Tetragonal Y2Sc4Ge3O2 from first principles

The starting structure is a calculated one from the Alexandria database (agm004488974).

We optimised the atoms and lattice with plane-wave r2SCAN in our DFT code, keeping the symmetry. For comparison we relaxed it with PBEsol (our DFT code), the machine-learned potential SevenNet-0 and the hybrid HISS (our DFT code).

Computing times, on virtual CPUs of a shared AMD EPYC server
Method | k-points | One run
r2SCAN (our DFT code) | 7×7×7 | 75 s on 1 CPU
r2SCAN (VASP) | 7×7×7 | not given
PBEsol (our DFT code) | 7×7×7 | 50 s on 1 CPU
r2SCAN+D3(BJ)-ATM (our DFT code) | 7×7×7 | 2.3 min on 2 CPUs
TASK (VASP) | 7×7×7 | not given
HISS (our DFT code) | 7×7×7 | 82 s on 12 CPUs
HSE06 (our DFT code) | 7×7×7 | 78 s on 12 CPUs
SevenNet-0 | n/a | under 1 s on 1 CPU
One run is the wall time to compute the 11-atom cell from scratch, at fixed geometry with those k-points, plus any analysis of its bands, orbitals and charges, which differs between methods.

HISS tends to make a metal's bands too wide and its moments too large, so a GGA is often nearer to measurement. HISS is a doubly range-separated hybrid on PBE, with exact exchange only at middle range. The density of states is a broadened average over interpolated bands, and can be 20% or more from the value at the Fermi level itself. The k-mesh alone can make changes of about 3% in the density of states, so its trend here is hardly resolved.

data_Y2Sc4Ge3O2
_symmetry_space_group_name_H-M 'I4/mmm'
_symmetry_Int_Tables_number 139
_cell_length_a 4.258
_cell_length_b 4.258
_cell_length_c 22.883
_cell_angle_alpha 90
_cell_angle_beta 90
_cell_angle_gamma 90
loop_
_atom_site_label
_atom_site_fract_x
_atom_site_fract_y
_atom_site_fract_z
O1 0 0 0.4094
Sc1 0 0.5 0.0788
Ge1 0 0 0
Ge2 0 0 0.1719
Y1 0 0 0.3049

Property | r2SCAN | PBEsol | SevenNet-0 | HISS
Formation energy (eV/atom) | −1.851 | −1.752 | −1.715 | n/a
Bulk modulus (GPa) | n/a | 103 | 82 | n/a
Density of states within 0.4 eV of E_F (states/eV per atom) | 0.49 | 0.51 | n/a | 0.40
Shear modulus (GPa) | n/a | 67 | 31 | n/a

At 0 K, PBEsol finds no imaginary vibration at the zone centre.